Relaxed structures: BiNbC2

Sheets with different numbers of (0001) layers were taken from layered BiNbC2, stacked as in the bulk. Indices refer to the conventional cell of the ordered crystal (R3m). Each sheet stands free in vacuum, and its atoms and in-plane lattice relaxed.

BiNbC2 (R3m), relaxed in PBE+D3(BJ) (GPAW):
{"group": "R3m", "cell": {"a": 3.456, "c": 21.163}, "sites": [["Bi", "3a", 0, 0, 0.3659], ["C", "3a", 0, 0, 0.5246], ["C", "3a", 0, 0, 0.9783], ["Nb", "3a", 0, 0, 0.8811]]}

A sheet of BiNbC2 (R3m), 1 layer, relaxed in PBE+D3(BJ) (GPAW):
4
Lattice="3.4557 0 0 -1.7279 2.9927 0 0 0 16.7015" pbc="T T F"
Bi 1.728 0.998 6.509
C 0 0 7.645
Nb 0 0 9.729
C 0 1.995 10.181

A sheet of BiNbC2 (R3m), 2 layers, relaxed in PBE+D3(BJ) (GPAW):
8
Lattice="3.4547 0 0 -1.7274 2.9919 0 0 0 23.7643" pbc="T T F"
Bi 1.727 0.997 6.445
C 0 0 7.582
Nb 0 0 9.661
C 0 1.995 10.125
Bi 0 1.995 13.634
C 1.727 0.997 14.772
Nb 1.727 0.997 16.852
C 0 0 17.306

A sheet of BiNbC2 (R3m), 3 layers, relaxed in PBE+D3(BJ) (GPAW):
12
Lattice="3.4546 0 0 -1.7273 2.9917 0 0 0 30.827" pbc="T T F"
Bi 1.727 0.997 6.411
C 0 0 7.547
Nb 0 0 9.628
C 0 1.994 10.101
Bi 0 1.994 13.572
C 1.727 0.997 14.717
Nb 1.727 0.997 16.784
C 0 0 17.261
Bi 0 0 20.723
C 0 1.994 21.864
Nb 0 1.994 23.938
C 1.727 0.997 24.395

A sheet of BiNbC2 (R3m), 4 layers, relaxed in PBE+D3(BJ) (GPAW):
16
Lattice="3.4545 0 0 -1.7273 2.9917 0 0 0 37.8898" pbc="T T F"
Bi 1.727 0.997 6.373
C 0 0 7.508
Nb 0 0 9.59
C 0 1.994 10.062
Bi 0 1.994 13.548
C 1.727 0.997 14.693
Nb 1.727 0.997 16.76
C 0 0 17.238
Bi 0 0 20.67
C 0 1.994 21.815
Nb 0 1.994 23.881
C 1.727 0.997 24.361
Bi 1.727 0.997 27.808
C 0 0 28.948
Nb 0 0 31.022
C 0 1.994 31.48
